Relaxed structures from a DFT study of S on O's site in Dy2O3 (Ia-3)

They can include metastable forms and reference structures, such as a clean host or a free molecule. Learned potentials proposed many of the starting structures, and made any amorphous part.

A periodic cell (Dy32O47S, charge -1, net moment 1 μB), relaxed in HSE06:
80
Lattice="0 0 -10.5989 0 10.5989 0 10.5989 0 0" pbc="T T T"
Dy 0.001 0.006 -10.569
Dy 2.641 3.015 -10.59
Dy 7.935 7.628 -10.584
Dy 7.879 2.305 -10.538
Dy 0 5.36 -10.538
O 3.792 1.386 -9.576
O 9.104 9.229 -9.558
O 6.761 3.942 -9.522
O 1.516 6.674 -9.537
O 4.271 9.072 -9.265
O 9.529 1.507 -9.219
O 1.015 3.799 -9.218
O 3.909 4.319 -9.206
O 6.356 6.784 -9.224
O 6.635 1.042 -9.095
O 9.223 6.362 -9.066
O 1.379 9.526 -9.106
Dy 5.235 2.73 -8.26
Dy 0.021 7.92 -8.286
Dy 3.038 10.564 -7.982
Dy 8.24 10.589 -7.967
Dy 2.357 5.248 -7.898
Dy 7.632 5.277 -7.922
Dy 0.007 2.629 -7.583
Dy 5.305 7.933 -7.619
O 1.424 1.016 -6.914
O 4.41 1.329 -6.752
O 3.922 6.403 -6.807
O 6.67 9.512 -6.794
O 6.447 3.748 -6.657
O 9.243 4.24 -6.738
O 9.494 9.025 -6.724
O 1.032 6.795 -6.632
O 9.088 1.308 -6.38
O 1.448 3.95 -6.363
O 6.787 6.635 -6.355
O 3.801 9.201 -6.342
Dy 2.911 2.452 -5.574
Dy 0.017 10.448 -5.476
Dy 5.255 5.217 -5.372
Dy 2.661 7.597 -5.29
Dy 7.932 8.245 -5.301
Dy 5.311 10.546 -5.28
Dy 7.995 2.954 -5.244
Dy 0.019 5.247 -5.228
O 1.516 9.242 -4.253
O 6.811 1.342 -4.233
O 3.818 3.924 -4.208
O 9.108 6.682 -4.24
S 0.881 1.831 -4.099
O 3.94 1.047 -3.856
O 4.258 6.772 -3.936
O 6.375 9.066 -3.912
O 9.246 9.552 -3.855
O 9.468 3.882 -3.791
O 6.648 4.244 -3.8
O 1.373 6.357 -3.769
Dy 5.297 2.636 -2.991
Dy 0.002 7.965 -2.988
Dy 2.32 0.031 -2.652
Dy 7.645 10.594 -2.652
Dy 2.986 5.283 -2.648
Dy 8.239 5.352 -2.644
Dy 5.282 7.951 -2.323
Dy 10.463 2.784 -2.038
O 6.645 6.397 -1.494
O 3.918 9.573 -1.518
O 9.177 1.055 -1.416
O 6.334 1.494 -1.369
O 4.254 3.793 -1.379
O 1.352 4.333 -1.42
O 9.546 6.843 -1.352
O 1.046 9.129 -1.376
O 3.792 6.676 -1.061
O 1.462 1.399 -1.027
O 6.795 9.241 -1.044
O 8.986 4.029 -0.921
Dy 5.292 0.016 -0.009
Dy 5.303 5.31 -0.019
Dy 2.643 8.282 -0.015

A periodic cell (Dy32O47S, charge -2), relaxed in HSE06:
80
Lattice="0 0 -10.5989 0 10.5989 0 10.5989 0 0" pbc="T T T"
Dy 0.005 0.007 -10.561
Dy 2.642 3.025 -10.591
Dy 7.941 7.633 -10.589
Dy 7.865 2.305 -10.518
Dy 0.014 5.359 -10.524
O 3.793 1.399 -9.586
O 1.518 6.677 -9.552
O 9.113 9.225 -9.555
O 6.752 3.953 -9.526
O 3.894 4.374 -9.283
O 4.271 9.082 -9.266
O 9.529 1.504 -9.215
O 1.01 3.791 -9.21
O 6.36 6.795 -9.238
O 6.645 1.015 -9.098
O 9.227 6.367 -9.067
O 1.384 9.526 -9.105
Dy 0.043 7.904 -8.281
Dy 5.167 2.796 -8.224
Dy 3.046 10.579 -7.981
Dy 8.241 10.586 -7.966
Dy 7.634 5.277 -7.926
Dy 2.41 5.173 -7.839
Dy 0.009 2.628 -7.572
Dy 5.307 7.941 -7.626
O 1.415 0.996 -6.916
O 4.436 1.3 -6.756
O 3.915 6.458 -6.817
O 6.678 9.508 -6.788
O 6.496 3.737 -6.668
O 9.242 4.248 -6.742
O 9.502 9.018 -6.717
O 1.031 6.791 -6.619
O 9.09 1.303 -6.376
O 6.781 6.632 -6.373
O 1.388 3.936 -6.32
O 3.798 9.212 -6.337
Dy 2.928 2.475 -5.604
Dy 0.02 10.455 -5.465
Dy 5.205 5.168 -5.432
Dy 2.66 7.605 -5.292
Dy 7.926 8.233 -5.306
Dy 5.31 10.546 -5.278
Dy 8.001 2.954 -5.244
Dy 0.008 5.257 -5.229
O 6.82 1.336 -4.232
O 3.808 3.912 -4.173
O 9.094 6.685 -4.227
O 1.513 9.242 -4.243
S 0.893 1.829 -4.091
O 4.241 6.769 -3.943
O 6.382 9.062 -3.913
O 9.243 9.546 -3.85
O 3.957 1.029 -3.841
O 9.47 3.887 -3.786
O 6.647 4.23 -3.809
O 1.364 6.362 -3.762
Dy 5.297 2.634 -2.993
Dy 10.598 7.965 -2.981
Dy 2.321 0.038 -2.655
Dy 2.984 5.283 -2.652
Dy 8.228 5.345 -2.647
Dy 7.647 10.593 -2.65
Dy 5.276 7.952 -2.337
Dy 10.46 2.778 -2.041
O 6.651 6.415 -1.512
O 3.918 9.573 -1.518
O 9.174 1.051 -1.406
O 6.339 1.496 -1.368
O 4.261 3.791 -1.388
O 1.348 4.33 -1.421
O 1.045 9.13 -1.373
O 9.548 6.837 -1.35
O 3.798 6.684 -1.074
O 1.458 1.397 -1.022
O 6.796 9.243 -1.047
O 8.983 4.025 -0.92
Dy 5.296 0.027 -0.001
Dy 5.315 5.313 -0.041
Dy 2.647 8.277 -0.01

A periodic cell (Dy32O47S, charge +1, net moment 1 μB), relaxed in HSE06:
80
Lattice="0 0 -10.5989 0 10.5989 0 10.5989 0 0" pbc="T T T"
Dy 7.886 2.279 -10.556
Dy 2.667 3.004 -10.566
Dy 5.303 5.293 -10.593
Dy 7.93 7.611 -10.582
Dy 10.587 10.566 -10.563
Dy 10.596 5.366 -10.538
O 3.803 1.363 -9.569
O 9.102 9.209 -9.559
O 6.782 3.918 -9.526
O 1.497 6.692 -9.543
O 4.262 9.065 -9.26
O 9.543 1.493 -9.228
O 1.022 3.803 -9.231
O 6.35 6.764 -9.219
O 6.642 1.018 -9.12
O 3.931 4.25 -9.093
O 9.219 6.351 -9.061
O 1.371 9.531 -9.095
Dy 5.316 2.645 -8.307
Dy -0.001 7.928 -8.286
Dy 2.333 5.327 -7.963
Dy 3.015 10.562 -7.978
Dy 8.229 10.563 -7.978
Dy 7.628 5.267 -7.925
Dy 0.015 2.618 -7.604
Dy 5.296 7.919 -7.619
O 1.417 1.012 -6.841
O 3.938 6.33 -6.77
O 6.647 9.518 -6.783
O 4.348 1.431 -6.726
O 9.249 4.21 -6.729
O 9.477 9.018 -6.714
O 6.356 3.757 -6.643
O 1.04 6.805 -6.639
O 9.059 1.29 -6.409
O 1.566 3.959 -6.425
O 6.803 6.641 -6.355
O 3.797 9.201 -6.355
Dy 2.844 2.41 -5.493
Dy 10.571 10.422 -5.481
Dy 7.954 2.916 -5.295
Dy 0.06 5.269 -5.284
Dy 5.343 5.303 -5.277
Dy 2.671 7.604 -5.284
Dy 7.921 8.235 -5.287
Dy 5.288 10.543 -5.285
O 3.846 3.943 -4.274
O 9.117 6.616 -4.252
O 1.503 9.288 -4.258
O 6.767 1.335 -4.246
S 0.586 2.049 -4.202
O 3.831 1.085 -3.864
O 4.267 6.786 -3.916
O 6.346 9.072 -3.916
O 9.236 9.528 -3.854
O 9.578 3.749 -3.809
O 6.713 4.217 -3.788
O 1.383 6.355 -3.787
Dy 5.294 2.635 -2.993
Dy 10.596 7.948 -2.988
Dy 7.631 10.583 -2.655
Dy 2.991 5.285 -2.641
Dy 8.265 5.324 -2.613
Dy 2.315 10.597 -2.62
Dy 5.292 7.94 -2.303
Dy 10.505 2.748 -1.901
O 6.663 6.343 -1.5
O 3.898 9.569 -1.539
O 9.179 1.024 -1.413
O 6.323 1.477 -1.382
O 4.254 3.792 -1.373
O 1.379 4.331 -1.403
O 9.54 6.828 -1.358
O 1.045 9.109 -1.377
O 1.483 1.382 -1.042
O 3.801 6.663 -1.04
O 6.788 9.22 -1.048
O 9.005 4.009 -0.921
Dy 2.643 8.278 -0.011
Dy 5.283 10.588 -0.023

A periodic cell (Dy32O47S, charge +6), relaxed in DD-RSH-CAM:
80
Lattice="0 0 -10.5989 0 10.5989 0 10.5989 0 0" pbc="T T T"
Dy 5.302 0.023 -10.544
Dy 7.863 2.393 -10.546
Dy 0.011 5.302 -10.519
Dy 2.846 8.183 -10.44
Dy 0.117 0.171 -10.292
O 3.773 1.37 -9.588
O 6.834 3.948 -9.572
O 1.508 6.679 -9.56
O 9.185 9.329 -9.57
O 9.511 1.583 -9.245
O 1.076 3.768 -9.241
O 6.38 6.819 -9.249
O 4.306 9.104 -9.195
O 1.441 9.549 -9.159
O 6.665 1.073 -9.118
O 3.952 4.276 -9.138
O 9.236 6.386 -9.112
Dy 5.322 2.707 -8.32
Dy 0.013 7.914 -8.321
Dy 3.053 0.009 -7.96
Dy 8.232 0.015 -7.96
Dy 2.353 5.311 -7.969
Dy 7.635 5.311 -7.968
Dy 0.015 2.703 -7.597
Dy 5.322 7.914 -7.621
O 9.233 4.235 -6.82
O 3.95 6.346 -6.797
O 6.669 9.542 -6.809
O 1.443 1.072 -6.725
O 4.326 1.506 -6.746
O 6.366 3.808 -6.692
O 1.073 6.838 -6.69
O 9.533 9.049 -6.664
O 1.516 3.943 -6.377
O 6.832 6.674 -6.366
O 3.788 9.244 -6.351
O 9.183 1.298 -6.32
Dy 0.093 10.446 -5.604
Dy 2.88 2.455 -5.515
Dy 0.017 5.305 -5.411
Dy 7.862 8.218 -5.381
Dy 5.301 10.589 -5.381
Dy 7.959 2.966 -5.329
Dy 5.35 5.315 -5.319
Dy 2.709 7.595 -5.33
O 6.71 1.38 -4.286
O 3.862 3.96 -4.288
O 9.136 6.736 -4.246
O 1.442 9.274 -4.15
O 9.672 3.764 -3.987
O 6.363 9.104 -3.953
O 3.795 1.138 -3.894
O 1.427 6.26 -3.863
O 4.291 6.81 -3.941
O 6.736 4.25 -3.827
O 9.342 9.812 -3.554
Dy 5.309 2.731 -3.022
Dy 0.065 7.65 -3.049
Dy 7.279 0.014 -2.664
S 10.267 0.034 -2.686
Dy 3.075 5.318 -2.666
Dy 8.276 5.299 -2.661
Dy 2.526 10.592 -2.661
Dy 0.083 2.954 -2.271
Dy 5.321 7.887 -2.309
O 9.346 0.847 -1.813
O 0.261 9.631 -1.745
O 1.419 4.369 -1.475
O 6.739 6.361 -1.509
O 6.353 1.514 -1.375
O 4.291 3.825 -1.394
O 9.639 6.774 -1.368
O 3.825 9.488 -1.448
O 1.455 1.396 -1.253
O 9.156 3.85 -1.091
O 3.86 6.674 -1.04
O 6.723 9.239 -1.044
Dy 2.713 3.031 -0.01
Dy 5.349 5.314 -0.012
Dy 7.98 7.656 -0.009

A periodic cell (Dy32O47S, charge +5, net moment 1 μB), relaxed in DD-RSH-CAM:
80
Lattice="0 0 -10.5989 0 10.5989 0 10.5989 0 0" pbc="T T T"
Dy 2.704 8.252 -10.557
Dy 5.307 10.595 -10.55
Dy 7.876 2.392 -10.544
Dy 0.001 5.316 -10.531
Dy 0.121 0.03 -10.399
O 3.773 1.367 -9.607
O 6.814 3.949 -9.583
O 1.495 6.687 -9.565
O 9.15 9.284 -9.587
O 9.539 1.535 -9.296
O 1.066 3.784 -9.251
O 6.36 6.815 -9.248
O 4.244 9.107 -9.234
O 6.666 1.082 -9.118
O 3.927 4.265 -9.14
O 9.22 6.36 -9.108
O 1.386 9.574 -9.037
Dy 5.309 2.703 -8.331
Dy 10.595 7.905 -8.319
Dy 3.041 0.008 -7.971
Dy 8.235 0.007 -7.99
Dy 2.335 5.322 -7.976
Dy 7.611 5.307 -7.971
Dy 5.281 7.928 -7.651
Dy 0.002 2.699 -7.628
O 9.221 4.241 -6.821
O 3.931 6.351 -6.798
O 6.647 9.546 -6.829
O 1.438 1.106 -6.731
O 4.317 1.517 -6.742
O 6.348 3.809 -6.697
O 1.056 6.837 -6.688
O 9.5 9.04 -6.686
O 1.496 3.954 -6.376
O 6.806 6.68 -6.378
O 3.779 9.247 -6.356
O 9.164 1.304 -6.348
Dy 0.091 10.445 -5.659
Dy 2.859 2.447 -5.5
Dy 10.596 5.333 -5.387
Dy 7.858 8.211 -5.387
Dy 5.284 10.591 -5.375
Dy 7.947 2.968 -5.339
Dy 5.332 5.323 -5.322
Dy 2.683 7.607 -5.337
O 6.708 1.379 -4.286
O 3.847 3.969 -4.287
O 9.131 6.764 -4.231
O 1.421 9.309 -4.212
O 9.645 3.778 -3.991
O 6.373 9.108 -3.959
O 3.775 1.13 -3.891
O 4.278 6.828 -3.949
O 6.714 4.245 -3.837
O 1.41 6.306 -3.843
O 9.371 9.787 -3.571
Dy 5.286 2.719 -3.018
Dy 0.102 7.735 -2.953
S 10.311 0.12 -2.799
Dy 7.301 0.008 -2.666
Dy 3.061 5.334 -2.67
Dy 8.267 5.319 -2.677
Dy 2.492 10.519 -2.608
Dy 0.068 2.967 -2.28
Dy 5.328 7.893 -2.311
O 9.375 0.834 -1.819
O 1.409 4.378 -1.484
O 6.707 6.339 -1.509
O 3.963 9.531 -1.489
O 6.375 1.513 -1.381
O 4.27 3.829 -1.393
O 9.578 6.747 -1.371
O 1.432 1.411 -1.288
O 0.998 9.12 -1.34
O 9.145 3.857 -1.097
O 3.827 6.702 -1.052
O 6.768 9.234 -1.048
Dy 2.689 3.019 -0.022
Dy 5.307 5.332 -0.008
Dy 7.963 7.626 -0.013

A periodic cell (Dy32O47S, charge +4), relaxed in DD-RSH-CAM:
80
Lattice="0 0 -10.5989 0 10.5989 0 10.5989 0 0" pbc="T T T"
Dy 7.914 2.372 -10.568
Dy 7.955 7.612 -10.598
Dy 5.317 0 -10.549
Dy 0.018 5.337 -10.54
Dy 2.756 8.197 -10.519
Dy 0.13 10.521 -10.526
O 3.789 1.378 -9.6
O 6.844 3.933 -9.574
O 9.154 9.248 -9.603
O 1.514 6.663 -9.519
O 9.585 1.49 -9.34
O 1.069 3.797 -9.246
O 6.347 6.799 -9.235
O 4.288 9.148 -9.195
O 6.691 1.09 -9.123
O 3.94 4.258 -9.131
O 9.228 6.354 -9.099
O 1.379 9.582 -9.034
Dy 5.324 2.696 -8.326
Dy 0.01 7.908 -8.314
Dy 3.03 0.018 -7.977
Dy 8.259 0 -8.021
Dy 7.615 5.311 -7.957
Dy 2.345 5.304 -7.948
Dy 0.001 2.693 -7.644
Dy 5.296 7.943 -7.631
O 9.226 4.248 -6.812
O 3.938 6.361 -6.788
O 6.657 9.567 -6.822
O 1.428 1.119 -6.727
O 4.304 1.531 -6.73
O 6.353 3.816 -6.687
O 1.065 6.837 -6.676
O 9.51 9.052 -6.696
O 9.141 1.326 -6.39
O 1.483 3.952 -6.352
O 6.82 6.691 -6.357
O 3.772 9.252 -6.356
Dy 0.062 10.48 -5.638
Dy 2.836 2.431 -5.473
Dy 10.593 5.361 -5.361
Dy 7.879 8.244 -5.37
Dy 5.268 10.595 -5.367
Dy 7.95 2.974 -5.328
Dy 5.333 5.33 -5.312
Dy 2.674 7.62 -5.321
O 6.686 1.393 -4.294
O 3.834 3.978 -4.283
O 9.135 6.791 -4.216
O 1.418 9.319 -4.235
O 9.633 3.81 -3.982
O 6.353 9.11 -3.963
O 3.752 1.117 -3.866
O 4.275 6.833 -3.942
O 6.71 4.256 -3.825
O 1.394 6.355 -3.81
O 9.286 9.841 -3.673
Dy 5.269 2.716 -3.018
S 10.254 0.2 -2.864
Dy 0.117 7.84 -2.897
Dy 7.287 0.02 -2.67
Dy 3.045 5.349 -2.662
Dy 8.285 5.343 -2.677
Dy 2.442 10.464 -2.561
Dy 0.046 2.955 -2.284
Dy 5.336 7.897 -2.305
O 9.287 0.96 -1.869
O 1.409 4.369 -1.481
O 6.712 6.335 -1.502
O 4.017 9.54 -1.486
O 6.362 1.53 -1.379
O 4.256 3.822 -1.391
O 9.568 6.774 -1.359
O 1.433 1.408 -1.268
O 1.22 8.942 -1.25
O 9.151 3.892 -1.083
O 3.866 6.671 -1.051
O 6.794 9.233 -1.042
Dy 2.678 3.012 -0.017
Dy 5.326 5.3 -0.012

A periodic cell (Dy32O47S, charge +3, net moment 1 μB), relaxed in DD-RSH-CAM:
80
Lattice="0 0 -10.5989 0 10.5989 0 10.5989 0 0" pbc="T T T"
Dy 7.916 2.276 -10.551
Dy 2.686 2.987 -10.597
Dy 0.004 5.32 -10.561
Dy 5.306 5.294 -10.596
Dy 7.933 7.606 -10.584
Dy 2.671 8.261 -10.557
Dy 0.003 10.547 -10.559
Dy 5.313 10.581 -10.58
O 3.788 1.355 -9.554
O 1.476 6.683 -9.565
O 6.805 3.917 -9.55
O 9.088 9.214 -9.544
O 9.562 1.468 -9.161
O 1.051 3.782 -9.248
O 6.346 6.789 -9.223
O 4.247 9.111 -9.202
O 6.676 1.017 -9.091
O 3.939 4.242 -9.132
O 9.223 6.327 -9.085
O 1.359 9.562 -9.051
Dy 5.299 2.644 -8.337
Dy 10.595 7.92 -8.319
Dy 7.606 5.296 -7.954
Dy 2.387 5.35 -8.009
Dy 8.256 10.532 -7.988
Dy 2.992 10.582 -7.935
Dy 0.055 2.677 -7.604
Dy 5.307 7.952 -7.611
O 3.945 6.368 -6.777
O 6.668 9.55 -6.756
O 4.308 1.495 -6.7
O 6.273 3.809 -6.686
O 9.213 4.198 -6.739
O 1.054 6.856 -6.67
O 9.49 9.014 -6.694
O 1.386 1.054 -6.605
O 1.617 4.033 -6.463
O 9.101 1.302 -6.274
O 6.801 6.655 -6.348
O 3.793 9.229 -6.336
Dy 2.837 2.451 -5.456
Dy 7.756 2.972 -5.372
Dy 0.066 5.392 -5.41
Dy 10.596 10.284 -5.405
Dy 5.303 5.349 -5.279
Dy 2.688 7.612 -5.286
Dy 7.896 8.23 -5.263
Dy 5.271 10.56 -5.279
S 0.018 2.385 -4.688
O 6.737 1.356 -4.254
O 3.848 3.968 -4.235
O 9.11 6.571 -4.237
O 1.519 9.26 -4.197
O 9.685 3.501 -3.973
O 4.255 6.809 -3.904
O 6.336 9.098 -3.905
O 3.763 1.119 -3.839
O 6.74 4.213 -3.816
O 1.364 6.332 -3.823
O 9.246 9.492 -3.811
Dy 5.277 2.643 -2.966
Dy 0.004 7.9 -2.937
Dy 2.986 5.309 -2.629
Dy 8.24 5.331 -2.589
Dy 2.405 10.492 -2.559
Dy 7.619 10.587 -2.646
Dy 5.313 7.933 -2.289
Dy 10.562 2.647 -2.008
O 1.363 4.255 -1.464
O 6.686 6.331 -1.505
O 3.946 9.533 -1.48
O 9.217 1.011 -1.417
O 6.341 1.479 -1.367
O 4.256 3.81 -1.373
O 9.532 6.78 -1.351
O 1.068 9.065 -1.33
O 1.503 1.344 -1.127
O 9.086 3.916 -1.04
O 3.814 6.67 -1.027
O 6.803 9.22 -1.042

A periodic cell (Dy32O47S, charge +2), relaxed in DD-RSH-CAM:
80
Lattice="0 0 -10.5989 0 10.5989 0 10.5989 0 0" pbc="T T T"
Dy 7.906 2.271 -10.552
Dy 2.689 2.993 -10.569
Dy 5.317 5.285 -10.593
Dy 7.944 7.599 -10.581
Dy 2.662 8.261 -10.571
Dy 10.594 10.535 -10.561
Dy 5.292 10.581 -10.589
Dy 0.007 5.339 -10.536
O 9.117 9.19 -9.561
O 3.792 1.356 -9.54
O 6.803 3.912 -9.532
O 1.486 6.689 -9.545
O 9.573 1.477 -9.235
O 1.039 3.777 -9.235
O 6.355 6.772 -9.219
O 4.248 9.092 -9.217
O 6.65 1.023 -9.114
O 3.948 4.242 -9.111
O 9.227 6.336 -9.063
O 1.369 9.551 -9.063
Dy 5.314 2.64 -8.312
Dy -0.001 7.931 -8.29
Dy 2.373 5.339 -7.991
Dy 8.221 10.538 -7.992
Dy 7.624 5.277 -7.936
Dy 2.992 10.578 -7.931
Dy 0.01 2.62 -7.588
Dy 5.299 7.93 -7.612
O 3.945 6.348 -6.758
O 6.647 9.517 -6.763
O 1.405 1.041 -6.653
O 4.319 1.478 -6.696
O 6.324 3.779 -6.66
O 9.24 4.204 -6.719
O 1.065 6.829 -6.657
O 9.489 9.019 -6.685
O 9.001 1.273 -6.456
O 1.602 3.997 -6.468
O 6.807 6.645 -6.352
O 3.798 9.217 -6.341
Dy 2.835 2.447 -5.455
Dy 7.866 2.891 -5.377
Dy 0.084 5.351 -5.374
Dy 10.488 10.437 -5.427
Dy 5.34 5.326 -5.267
Dy 2.676 7.625 -5.278
Dy 7.908 8.23 -5.272
Dy 5.28 10.553 -5.28
S 0.205 2.427 -4.44
O 6.75 1.333 -4.238
O 3.862 3.961 -4.243
O 9.12 6.576 -4.246
O 1.474 9.314 -4.239
O 9.716 3.568 -3.898
O 4.26 6.8 -3.905
O 6.334 9.08 -3.905
O 3.783 1.108 -3.842
O 6.766 4.193 -3.808
O 1.378 6.353 -3.805
O 9.217 9.507 -3.815
Dy 5.298 2.64 -2.98
Dy 10.597 7.931 -2.97
Dy 2.992 5.298 -2.63
Dy 8.261 5.321 -2.594
Dy 2.381 10.511 -2.582
Dy 7.61 10.575 -2.634
Dy 5.311 7.924 -2.29
Dy 10.567 2.673 -1.9
O 6.689 6.322 -1.507
O 3.93 9.532 -1.503
O 9.204 1.004 -1.425
O 6.329 1.474 -1.369
O 4.263 3.797 -1.37
O 1.384 4.291 -1.419
O 9.546 6.794 -1.357
O 1.069 9.067 -1.354
O 1.524 1.34 -1.089
O 9.056 3.955 -0.985
O 3.817 6.661 -1.024
O 6.79 9.208 -1.028

A periodic cell (Dy32O47S), relaxed in DD-RSH-CAM:
80
Lattice="0 0 -10.5989 0 10.5989 0 10.5989 0 0" pbc="T T T"
Dy 7.897 2.295 -10.557
Dy 2.641 2.997 -10.571
Dy 5.285 5.295 -10.586
Dy 7.924 7.615 -10.581
Dy 10.594 10.59 -10.579
Dy 10.58 5.357 -10.543
O 3.809 1.365 -9.57
O 9.1 9.219 -9.559
O 6.771 3.923 -9.522
O 1.492 6.686 -9.549
O 4.268 9.059 -9.258
O 9.536 1.495 -9.219
O 1.014 3.81 -9.218
O 6.345 6.762 -9.208
O 6.651 1.026 -9.117
O 3.917 4.243 -9.081
O 9.206 6.354 -9.065
O 1.375 9.525 -9.105
Dy 5.318 2.645 -8.303
Dy 10.597 7.924 -8.296
Dy 2.305 5.321 -7.953
Dy 3.029 10.553 -7.984
Dy 8.243 10.576 -7.97
Dy 7.621 5.266 -7.917
Dy 0.007 2.62 -7.588
Dy 5.292 7.917 -7.611
O 1.42 1.01 -6.903
O 3.932 6.32 -6.782
O 6.654 9.513 -6.799
O 4.358 1.411 -6.738
O 9.24 4.219 -6.733
O 9.472 9.014 -6.735
O 6.36 3.761 -6.637
O 1.03 6.794 -6.643
O 9.084 1.298 -6.385
O 1.551 3.941 -6.403
O 6.797 6.645 -6.347
O 3.801 9.191 -6.348
Dy 2.851 2.387 -5.489
Dy 0.012 10.412 -5.493
Dy 5.331 5.294 -5.28
Dy 2.66 7.579 -5.288
Dy 7.931 8.25 -5.293
Dy 5.308 10.549 -5.288
Dy 7.993 2.943 -5.243
Dy 0.03 5.229 -5.234
O 3.842 3.929 -4.273
O 9.119 6.665 -4.252
O 1.514 9.22 -4.256
O 6.793 1.342 -4.235
S 0.827 1.799 -4.085
O 3.922 1.048 -3.85
O 4.259 6.777 -3.912
O 6.355 9.073 -3.914
O 9.243 9.533 -3.864
O 9.467 3.882 -3.789
O 6.662 4.24 -3.778
O 1.38 6.338 -3.777
Dy 5.297 2.629 -2.985
Dy 0 7.953 -2.991
Dy 7.65 10.587 -2.659
Dy 2.312 0.005 -2.642
Dy 2.988 5.269 -2.643
Dy 8.244 5.351 -2.629
Dy 5.284 7.944 -2.304
Dy 10.465 2.793 -2.015
O 6.629 6.367 -1.467
O 3.915 9.557 -1.513
O 9.178 1.054 -1.417
O 6.334 1.478 -1.375
O 4.242 3.785 -1.364
O 1.361 4.329 -1.406
O 9.536 6.837 -1.353
O 1.048 9.12 -1.381
O 6.794 9.227 -1.053
O 1.463 1.397 -1.019
O 3.784 6.658 -1.045
O 8.986 4.027 -0.919
Dy 2.64 8.284 -0.016
Dy 5.29 10.589 -0.021

A periodic cell (Dy32O47S, charge -1, net moment 1 μB), relaxed in DD-RSH-CAM:
80
Lattice="0 0 -10.5989 0 10.5989 0 10.5989 0 0" pbc="T T T"
Dy 0 0.004 -10.57
Dy 2.643 3.015 -10.59
Dy 7.934 7.628 -10.585
Dy 7.878 2.305 -10.537
Dy 0 5.361 -10.536
O 3.796 1.387 -9.574
O 9.106 9.227 -9.557
O 6.759 3.941 -9.521
O 1.513 6.675 -9.536
O 4.27 9.075 -9.264
O 9.527 1.503 -9.218
O 1.018 3.801 -9.217
O 3.909 4.316 -9.21
O 6.357 6.782 -9.223
O 6.637 1.042 -9.098
O 9.221 6.364 -9.069
O 1.379 9.524 -9.109
Dy 5.237 2.73 -8.258
Dy 0.02 7.919 -8.286
Dy 3.038 10.564 -7.982
Dy 8.24 10.588 -7.968
Dy 2.359 5.248 -7.898
Dy 7.632 5.277 -7.922
Dy 0.007 2.629 -7.583
Dy 5.304 7.932 -7.619
O 1.424 1.016 -6.915
O 4.409 1.327 -6.753
O 3.922 6.406 -6.805
O 6.671 9.51 -6.793
O 6.451 3.751 -6.657
O 9.242 4.238 -6.737
O 9.493 9.027 -6.726
O 1.035 6.794 -6.634
O 9.089 1.307 -6.384
O 1.446 3.95 -6.367
O 6.784 6.637 -6.357
O 3.804 9.2 -6.343
Dy 2.915 2.457 -5.577
Dy 0.014 10.446 -5.477
Dy 5.255 5.217 -5.373
Dy 2.662 7.597 -5.29
Dy 7.931 8.244 -5.302
Dy 5.313 10.547 -5.282
Dy 7.997 2.955 -5.243
Dy 0.019 5.246 -5.23
O 1.512 9.239 -4.252
O 6.81 1.344 -4.231
O 3.823 3.925 -4.206
O 9.109 6.684 -4.238
S 0.877 1.834 -4.098
O 3.941 1.048 -3.858
O 4.255 6.77 -3.934
O 6.376 9.069 -3.911
O 9.244 9.547 -3.858
O 9.465 3.889 -3.787
O 6.65 4.243 -3.802
O 1.374 6.358 -3.772
Dy 5.298 2.636 -2.991
Dy 0.002 7.964 -2.988
Dy 2.322 0.027 -2.651
Dy 7.645 10.594 -2.652
Dy 2.985 5.282 -2.648
Dy 8.237 5.353 -2.643
Dy 5.282 7.951 -2.323
Dy 10.461 2.787 -2.033
O 6.645 6.398 -1.491
O 3.917 9.57 -1.514
O 9.174 1.058 -1.411
O 6.335 1.492 -1.37
O 4.253 3.795 -1.381
O 1.352 4.332 -1.414
O 9.544 6.841 -1.353
O 1.049 9.13 -1.378
O 3.795 6.677 -1.063
O 1.459 1.399 -1.026
O 6.793 9.239 -1.046
O 8.987 4.029 -0.92
Dy 5.293 0.015 -0.009
Dy 5.303 5.311 -0.018
Dy 2.644 8.28 -0.013

A periodic cell (Dy32O47S, charge -2), relaxed in DD-RSH-CAM:
80
Lattice="0 0 -10.5989 0 10.5989 0 10.5989 0 0" pbc="T T T"
Dy 0.004 0.006 -10.562
Dy 2.643 3.024 -10.59
Dy 7.94 7.633 -10.589
Dy 7.865 2.305 -10.518
Dy 0.013 5.359 -10.523
O 3.797 1.398 -9.585
O 1.513 6.681 -9.553
O 9.115 9.223 -9.554
O 6.751 3.952 -9.525
O 3.895 4.37 -9.285
O 4.269 9.084 -9.265
O 9.527 1.501 -9.214
O 1.012 3.794 -9.211
O 6.362 6.794 -9.237
O 6.648 1.013 -9.103
O 9.226 6.369 -9.07
O 1.385 9.524 -9.108
Dy 0.041 7.905 -8.281
Dy 5.173 2.793 -8.223
Dy 3.045 10.579 -7.981
Dy 8.24 10.585 -7.966
Dy 7.635 5.276 -7.926
Dy 2.411 5.177 -7.842
Dy 0.01 2.628 -7.573
Dy 5.306 7.941 -7.626
O 1.414 0.996 -6.916
O 4.432 1.299 -6.756
O 3.915 6.462 -6.814
O 6.679 9.505 -6.786
O 6.5 3.741 -6.668
O 9.242 4.246 -6.741
O 9.499 9.019 -6.719
O 1.033 6.791 -6.62
O 9.091 1.302 -6.381
O 6.78 6.634 -6.377
O 1.388 3.938 -6.326
O 3.8 9.211 -6.338
Dy 2.928 2.477 -5.602
Dy 0.017 10.452 -5.468
Dy 5.209 5.171 -5.429
Dy 2.661 7.605 -5.292
Dy 7.925 8.232 -5.306
Dy 5.311 10.548 -5.28
Dy 8.002 2.953 -5.244
Dy 0.009 5.255 -5.23
O 6.819 1.338 -4.231
O 3.813 3.912 -4.171
O 9.097 6.686 -4.226
O 1.509 9.24 -4.242
S 0.885 1.832 -4.092
O 4.238 6.768 -3.94
O 6.383 9.065 -3.912
O 9.241 9.541 -3.853
O 3.958 1.029 -3.841
O 9.467 3.892 -3.783
O 6.649 4.227 -3.81
O 1.366 6.363 -3.765
Dy 5.297 2.635 -2.992
Dy -0.001 7.963 -2.981
Dy 2.323 0.035 -2.652
Dy 2.983 5.281 -2.652
Dy 7.648 10.594 -2.65
Dy 8.227 5.347 -2.647
Dy 5.277 7.952 -2.337
Dy 10.457 2.782 -2.036
O 6.652 6.416 -1.508
O 3.918 9.569 -1.515
O 9.171 1.054 -1.402
O 6.341 1.493 -1.368
O 4.26 3.794 -1.389
O 1.348 4.329 -1.416
O 9.545 6.836 -1.351
O 1.048 9.131 -1.374
O 3.801 6.685 -1.077
O 1.456 1.398 -1.022
O 6.794 9.242 -1.049
O 8.983 4.026 -0.919
Dy 5.296 0.025 -0.001
Dy 5.313 5.313 -0.04
Dy 2.648 8.275 -0.009
